Relaxed structures: Na2ScAgF6

One point defect at a time was put into Na2ScAgF6: Ag-on-Na antisite (site 1 of 2); Na vacancy (site 2 of 2); F interstitial. The perfect cell has 30 atoms. Its lattice was held, and the atoms relaxed.

Na2ScAgF6 (R3), relaxed in r2SCAN:
{"group": "R3", "cell": {"a": 5.718, "c": 14.994}, "sites": [["Ag", "3a", 0, 0, 0.7866], ["F", "9b", 0.0395, 0.3484, 0.9043], ["F", "9b", 0.0692, 0.6822, 0.0576], ["Na", "3a", 0, 0, 0.5111], ["Na", "3a", 0, 0, 0.9989], ["Sc", "3a", 0, 0, 0.3031]]}

A neutral Ag-on-Na antisite (site 1 of 2) in Na2ScAgF6 (R3), 30-atom cell, relaxed in r2SCAN:
30
Lattice="-5.7185 0 0 2.8592 -4.9523 0 0 0 14.9944" pbc="T T T"
Ag 0 0 0.153
F -2.012 -2.91 0.841
F -4.373 -1.754 0.841
F -2.192 -0.288 0.841
Ag 0 -3.302 1.953
Na -2.859 -1.651 2.651
F -1.112 -4.862 3.595
F 1.908 -3.484 3.595
F -0.796 -1.558 3.595
Sc 0 0 4.592
Na 0 -3.302 5.039
F 1.306 -4.861 5.893
F -2.003 -3.653 5.893
F 0.697 -1.391 5.893
Ag -2.859 -1.651 6.801
Na 0 0 7.709
F -0.755 -4.885 8.533
F 1.749 -3.163 8.533
F -0.994 -1.856 8.533
Sc 0 -3.302 9.514
Na -2.859 -1.651 9.985
F 0.743 -4.676 10.818
F -1.562 -3.258 10.818
F 0.819 -1.971 10.818
Ag 0 0 11.866
Na 0 -3.302 12.595
F -3.662 -3.173 13.465
F -1.14 -1.585 13.465
F -3.776 -0.194 13.465
Sc -2.859 -1.651 14.466

A neutral Ag-on-Na antisite (site 1 of 2) in Na2ScAgF6 (R3), 30-atom cell, relaxed in PBEsol:
30
Lattice="-5.73 0 0 2.865 -4.9623 0 0 0 15.0571" pbc="T T T"
Ag 0 0 0.061
F -2.03 -2.94 0.848
F -4.395 -1.734 0.848
F -2.169 -0.289 0.848
Ag 0 -3.308 1.951
Na -2.865 -1.654 2.698
F -1.126 -4.84 3.599
F 1.89 -3.517 3.599
F -0.764 -1.567 3.599
Sc 0 0 4.595
Na 0 -3.308 5.088
F 1.308 -4.92 5.893
F -2.05 -3.635 5.893
F 0.742 -1.37 5.893
Ag -2.865 -1.654 6.862
Na 0 0 7.744
F -0.734 -4.888 8.569
F 1.735 -3.154 8.569
F -1.001 -1.882 8.569
Sc 0 -3.308 9.558
Na -2.865 -1.654 10.068
F 0.79 -4.662 10.854
F -1.568 -3.315 10.854
F 0.778 -1.947 10.854
Ag 0 0 11.971
Na 0 -3.308 12.651
F -3.668 -3.15 13.523
F -1.168 -1.601 13.523
F -3.759 -0.211 13.523
Sc -2.865 -1.654 14.56

A neutral Na vacancy (site 2 of 2) in Na2ScAgF6 (R3), 30-atom cell, spin-polarized, relaxed in r2SCAN:
29
Lattice="-5.7185 0 0 2.8592 -4.9523 0 0 0 14.9944" pbc="T T T"
Na 2.837 -4.944 0.042
F -2.13 -3.019 0.89
F -4.43 -1.568 0.93
F -2.049 -0.321 0.885
Ag 0.017 -3.257 1.873
Na -2.788 -1.558 2.789
F 1.937 -3.472 3.542
F -1.042 -4.631 3.587
F -0.6 -1.462 3.6
Sc -2.781 -4.832 4.634
Na 0.113 -3.188 5.049
F -2.06 -3.228 5.737
F -4.571 -1.27 5.745
F 1.334 -4.91 5.791
Ag -2.833 -1.653 6.995
F -3.446 -0.137 8.427
F 1.544 -3.046 8.538
F -1.308 -2.156 8.45
Sc -0.112 -3.424 9.49
Na -3.009 -1.779 10.087
F 0.609 -4.767 10.848
F -1.676 -3.388 10.839
F 0.632 -2.072 10.849
Ag -0.113 -0.068 11.839
Na -0.078 -3.347 12.655
F -3.683 -3.225 13.6
F -1.159 -1.534 13.568
F -3.896 -0.225 13.588
Sc -2.895 -1.655 14.59

A neutral Na vacancy (site 2 of 2) in Na2ScAgF6 (R3), 30-atom cell, spin-polarized, relaxed in PBEsol:
29
Lattice="-5.73 0 0 2.865 -4.9623 0 0 0 15.0571" pbc="T T T"
Na 2.843 -4.955 0.089
F -2.065 -3 0.857
F -4.455 -1.661 0.896
F -2.108 -0.3 0.868
Ag 0.028 -3.257 1.939
Na -2.777 -1.552 2.831
F -1.051 -4.601 3.545
F 1.943 -3.491 3.518
F -0.562 -1.446 3.573
Sc -2.776 -4.829 4.639
Na 0.121 -3.179 5.118
F -2.073 -3.235 5.719
F -4.564 -1.234 5.717
F 1.344 -4.943 5.761
Ag -2.836 -1.65 7.031
F -1.33 -2.197 8.535
F -3.439 -0.129 8.504
F 1.507 -3.024 8.589
Sc -0.122 -3.438 9.547
Na -3.024 -1.789 10.145
F 0.64 -4.761 10.915
F -1.7 -3.454 10.909
F 0.59 -2.068 10.919
Ag -0.115 -0.076 11.907
Na -0.079 -3.364 12.731
F -3.65 -3.238 13.647
F -1.18 -1.495 13.597
F -3.923 -0.255 13.65
Sc -2.897 -1.664 14.638

A neutral F interstitial in Na2ScAgF6 (R3), 30-atom cell, spin-polarized, relaxed in r2SCAN:
31
Lattice="-5.7185 0 0 2.8592 -4.9523 0 0 0 14.9944" pbc="T T T"
Na -2.983 -4.736 0.384
F 0.425 -4.709 0.35
F -4.516 -1.56 0.76
F -2.043 -2.635 0.887
Ag 0.152 -3.236 1.968
F 1.944 -4.753 2.553
Na -2.514 -1.495 2.85
F -0.978 -4.732 3.465
F -0.354 -1.925 3.608
F -3.411 -2.966 4.228
Sc -2.774 -4.889 4.387
Na 0.143 -3.324 5.223
F -1.556 -0.172 5.59
F 0.757 -1.323 5.851
F -1.847 -3.822 5.984
Ag -2.877 -1.842 6.55
Na 0.012 -0.122 7.607
F 1.698 -3.254 8.427
F -1.019 -1.972 8.477
F -3.61 -0.044 8.546
Sc -0.019 -3.391 9.479
Na -2.876 -1.741 9.899
F 0.798 -4.759 10.794
F -1.58 -3.353 10.804
F 0.798 -2.061 10.79
Ag -0.07 -0.04 11.833
Na -0.029 -3.29 12.704
F -4.013 -0.269 13.268
F -1.192 -1.444 13.486
F -3.589 -3.191 13.552
Sc -2.955 -1.526 14.445

A neutral F interstitial in Na2ScAgF6 (R3), 30-atom cell, spin-polarized, relaxed in PBEsol:
31
Lattice="-5.73 0 0 2.865 -4.9623 0 0 0 15.0571" pbc="T T T"
F 0.413 -4.696 0.312
Na -3.005 -4.707 0.455
F -4.537 -1.534 0.702
F -2.05 -2.591 0.883
Ag 0.133 -3.224 1.951
F 1.887 -4.729 2.603
Na -2.547 -1.485 2.884
F -1.034 -4.732 3.496
F -0.343 -1.9 3.612
F -3.41 -2.972 4.281
Sc -2.808 -4.901 4.416
Na 0.116 -3.332 5.23
F -1.589 -0.198 5.601
F 0.753 -1.306 5.877
F -1.874 -3.825 6.041
Ag -2.908 -1.891 6.528
Na 0.03 -0.142 7.684
F 1.707 -3.255 8.458
F -0.994 -2.015 8.534
F -3.565 -0.062 8.587
Sc 0.009 -3.42 9.52
Na -2.856 -1.769 9.958
F 0.89 -4.777 10.819
F -1.565 -3.441 10.834
F 0.791 -2.081 10.836
Ag -0.052 -0.049 11.913
Na -0.009 -3.288 12.778
F -3.998 -0.285 13.261
F -1.212 -1.43 13.5
F -3.567 -3.185 13.612
Sc -2.961 -1.511 14.493
